Tetragonal NaHSe from first principles

This crystal was built from AgHS (Aem2) by replacing Ag by Na, then replacing S by Se, then relaxing it anew from a structure of space group Aem2.

How was it computed?
VASP relaxed the cell in rev-vdW-DF2, with PBE PAW potentials (H, Na_pv, Se), a 520 eV cutoff, Gaussian smearing of 0.02 eV. That geometry also served for the hybrid HSE06+D3(BJ) (VASP).

Computing times, on virtual CPUs of a shared Intel Xeon server
Method | k-points | One run
rev-vdW-DF2 (VASP) | 4×5×5 | 65 s on 1 CPU
r2SCAN+D3(BJ) (VASP) | 4×5×5 | 81 s on 1 CPU
M06-HF (VASP) | 2×3×3 | 4.1 min on 1 CPU
HSE06+D3(BJ) (VASP) | 4×4×4 | 83 s on 12 CPUs
RPA@r2SCAN (VASP) | n/a | 16 min on 8 CPUs
HSE06+BSE (VASP) | 5×5×5 | 4.4 min on 16 CPUs
One run is the wall time to compute the 6-atom cell from scratch, at fixed geometry with those k-points, plus any analysis of its bands, orbitals and charges, which differs between methods. Semilocal runs correct the energies, forces and stresses of HSE06+D3(BJ) (VASP) for a coarse k-mesh, and a single run's time leaves them out. The time of a method with +BSE in its name includes its semilocal bands and screening, but not the run whose gap it borrows. The RPA's time for a cell covers about twenty starts of its program, on the primitive cell and several k-meshes, which count as one run.

An atom moved by 0.9 Å as the cell relaxed, so its bonds may not be those that it was built with. The cell relaxed into a higher symmetry, space group 99. The cell's proportions changed by 68% as it relaxed. A machine-learned potential finds that this structure, once disturbed, distorts and gains at least 83 meV per atom. Optical values are for the mean permittivity over polarisations, from direct transitions, broadened by 0.1 eV or more, and lack excitons, local fields and phonons. They have a k-mesh of their own (10×12×12), which can leave them a few per cent off. For HSE06+D3(BJ) they come from the transitions of rev-vdW-DF2, all moved by the difference between the direct gaps, which can jump by a few tenths of an eV where that gap changes its k-point or its bands. The onset of absorption is not the band gap. In tests on known crystals, it was typically 23% too low in PBEsol and 8% too low in r2SCAN, but 9% too high with the hybrid HSE06. The HSE06+D3(BJ) k-mesh is coarse, which can put its gap about 0.05 eV off.

Where are the atoms?
The crystal is tetragonal, P4mm (No. 99), with a = 4.213 Å, c = 4.255 Å. Its sites are H 1b (1/2, 1/2, 0.343); Se 1b (1/2, 1/2, 0.992); Na 1a (0, 0, 0.975).

What is known of its stability?
At 0 K, rev-vdW-DF2 finds it unstable, with imaginary vibration at the zone centre (down to 62i cm⁻¹), though rev-vdW-DF2 in the program Quantum ESPRESSO finds no imaginary vibration at the zone centre. In rev-vdW-DF2 another structure, of space group Ama2, lies 71 meV/atom lower. The RPA's numerical error is about 5 meV per atom in a crystal with a clear gap and 15 in one without, or at times three times that, so it doesn't resolve smaller differences. In RPA@r2SCAN (VASP), at the rev-vdW-DF2 geometry and so with some strain energy, this crystal's formation energy from the elements is −0.650 eV/atom, and another structure, of space group Ama2, lies 65 meV/atom lower.

What does the calculation predict?
Property | Method and value
Band gap (eV) | rev-vdW-DF2 gives 1.64, HSE06+D3(BJ) gives 2.84
Formation energy (eV/atom) | rev-vdW-DF2 gives −0.502
Volume per atom (Å³) | rev-vdW-DF2 gives 25.18
Onset of strong absorption (10 per μm), in eV | rev-vdW-DF2 gives 3.68, HSE06+D3(BJ) gives 4.51

In rev-vdW-DF2 the valence edge is mainly Se p; the conduction edge is mainly Se s and Na s. M06-HF typically makes a semiconductor's gap 4.5 eV too wide. The hybrid M06-HF in the program VASP disagrees on the band gap, giving 6.82 eV. The machine-learned potential PET-OMAD-S+D3(BJ) disagrees on the volume per atom, giving 22.06 Å³. Excitons were added by the Bethe-Salpeter equation (HSE06+BSE, in VASP), on r2SCAN bands moved rigidly to the gap of HSE06+D3(BJ). A supercell's folded zone can make an indirect gap and its exciton count as direct. In tests, such excitons' binding energies lay 10 to 90% above those of published calculations. The ions are held still. In a polar crystal their screening weakens the real binding, at times severalfold if it is well under 1 eV. In HSE06+BSE, the lowest direct exciton's binding energy is 0.84 eV. The binding energy counts from the smallest direct gap, and that exciton is dark or weak.